Orthorhombic Hf3C2N from first principles

The starting structure is that of HfC (Fm-3m), with 1/3 of the C replaced by N in one ordered arrangement.

How was it computed?
The geometry is from PBEsol (Quantum ESPRESSO, 45 Ry cutoff) under symmetry constraints. Values from the machine-learned potential PET-OMAD-S follow a separate relaxation.

Computing times, on virtual CPUs of a shared server
Method | k-points | One run
PBEsol (Quantum ESPRESSO) | 12×12×12 | 1.8 min on 8 CPUs
PET-OMAD-S | n/a | under 1 s on 1 CPU
One run is the wall time to compute the 6-atom cell from scratch, at fixed geometry with those k-points, plus any analysis of its bands, orbitals and charges, which differs between methods.

The density of states is a broadened average over interpolated bands, and can be 20% or more from the value at the Fermi level itself. The formation energy's elemental references include diamond-cubic C.

Where are the atoms?
The crystal is orthorhombic (Immm). Its primitive cell in extended XYZ format, in Å:
6
Lattice="-3.2375 0 0 0 -4.5667 0 -1.6188 -2.2834 4.8557" pbc="T T T"
C -1.619 -4.567 1.621
C -3.238 -2.283 3.234
N 0 -2.283 0
Hf 0 0 0
Hf -1.619 -2.283 1.63
Hf -3.238 -4.567 3.226

What does the calculation predict?
Formation energy (eV/atom): PBEsol gives −1.395, PET-OMAD-S gives −1.400
Volume per atom (Å³): PBEsol gives 11.97, PET-OMAD-S gives 11.95
Bulk modulus (GPa): PET-OMAD-S gives 243
Density of states at E_F (states/eV per atom): PBEsol gives 0.18

It has no band gap in PBEsol, and the states at the Fermi level are mainly Hf d.

What is known of its stability?
At 0 K, PET-OMAD-S finds no imaginary vibration in a supercell of 24 atoms.